Relaxed structures: Mg4SnSiO8

One point defect at a time was put into Mg4SnSiO8: Sn-on-Mg antisite; O interstitial; H interstitial. The perfect cell has 28 atoms. Its lattice was held, and the atoms relaxed.

A neutral Sn-on-Mg antisite in Mg4SnSiO8 (F-43m), 28-atom cell, relaxed in PBE (VASP):
28
Lattice="4.2165 0 4.2165 4.2165 0 -4.2165 0 8.433 0" pbc="T T T"
O 3.244 3.277 -3.208
Mg 3.185 5.308 -3.133
O 3.266 7.367 -3.138
Sn 2.164 2.096 -2.052
O 4.977 3.383 -1.074
O 3.162 5.351 -1.054
Mg 5.3 1.01 -1.047
O 1.008 3.277 -0.973
Mg 1.083 5.308 -1.031
O 1.079 7.367 -0.951
Mg 3.186 7.387 -1.03
O 3.277 0.961 -0.939
O 5.19 7.44 -0.933
Si 4.14 4.385 -0.076
Si 0.052 8.271 0.052
O 3.142 3.383 0.761
O 0.982 0.918 0.982
O 5.219 1.025 1.003
O 0.989 5.235 0.989
O 5.175 5.248 0.959
O 3.284 7.44 0.974
Mg 3.169 1.01 1.083
Mg 1.068 3.208 1.068
Mg 5.294 7.4 1.078
Sn 2.118 6.38 2.118
Sn 3.078 3.063 3.078
O 3.239 0.571 3.239
O 3.258 5.215 3.258

A neutral O interstitial in Mg4SnSiO8 (F-43m), 28-atom cell, relaxed in PBE (VASP):
29
Lattice="4.2165 0 4.2165 4.2165 0 -4.2165 0 8.433 0" pbc="T T T"
O 3.328 3.171 -3.323
Mg 3.172 5.102 -3.157
O 3.061 6.977 -2.765
Sn 6.304 6.332 -2.069
Mg 5.31 1.074 -1.091
Mg 1.086 5.292 -1.071
O 3.288 0.974 -1.039
O 5.239 3.245 -1.027
O 1.066 3.275 -1.044
O 3.248 5.168 -0.975
O 1.059 7.542 -1.002
O 5.181 7.488 -0.972
Mg 3.177 7.363 -0.882
Si 4.242 4.2 -0.025
O 7.289 8.059 0.5
O 5.196 1.024 0.92
O 1.12 1.102 0.898
O 1.016 5.212 0.948
Mg 3.225 1.125 0.972
Mg 1.135 3.212 0.986
O 3.255 3.238 0.954
O 5.205 5.165 0.963
Mg 5.266 7.391 1.066
O 3.251 7.495 1.071
Sn 6.381 2.102 2.037
O 3.373 1.198 3.036
Mg 3.245 3.234 3.076
O 3.283 5.232 3.245
Si 4.414 0.286 3.985

A neutral H interstitial in Mg4SnSiO8 (F-43m), 28-atom cell, relaxed in PBE (VASP):
29
Lattice="4.2165 0 4.2165 4.2165 0 -4.2165 0 8.433 0" pbc="T T T"
O 3.246 7.462 -3.229
O 5.143 5.106 -3.04
H 5.052 4.607 -2.162
Sn 2.156 2.153 -2.137
Mg 5.288 1.069 -1.051
Mg 3.211 7.443 -1.063
O 3.276 1.035 -0.988
O 5.166 3.361 -1.016
Mg 1.054 5.292 -1.024
O 1.006 7.441 -0.967
O 5.199 7.522 -0.953
O 3.175 5.243 -0.948
Si 0.017 0.006 -0.002
Si 4.174 4.278 0.042
O 5.235 1.042 0.949
Mg 1.041 3.001 0.874
O 7.489 3.276 0.925
O 3.339 7.575 0.908
O 1.012 0.987 0.976
Mg 3.244 1.101 1.03
O 3.195 3.253 0.986
O 5.18 5.239 1.009
Mg 7.292 5.275 1.028
Mg 5.306 7.46 1.036
Sn 2.259 6.492 2.153
Mg 3.171 3.236 3.129
O 3.267 1.008 3.226
O 5.196 3.29 3.174
O 3.302 5.216 3.296
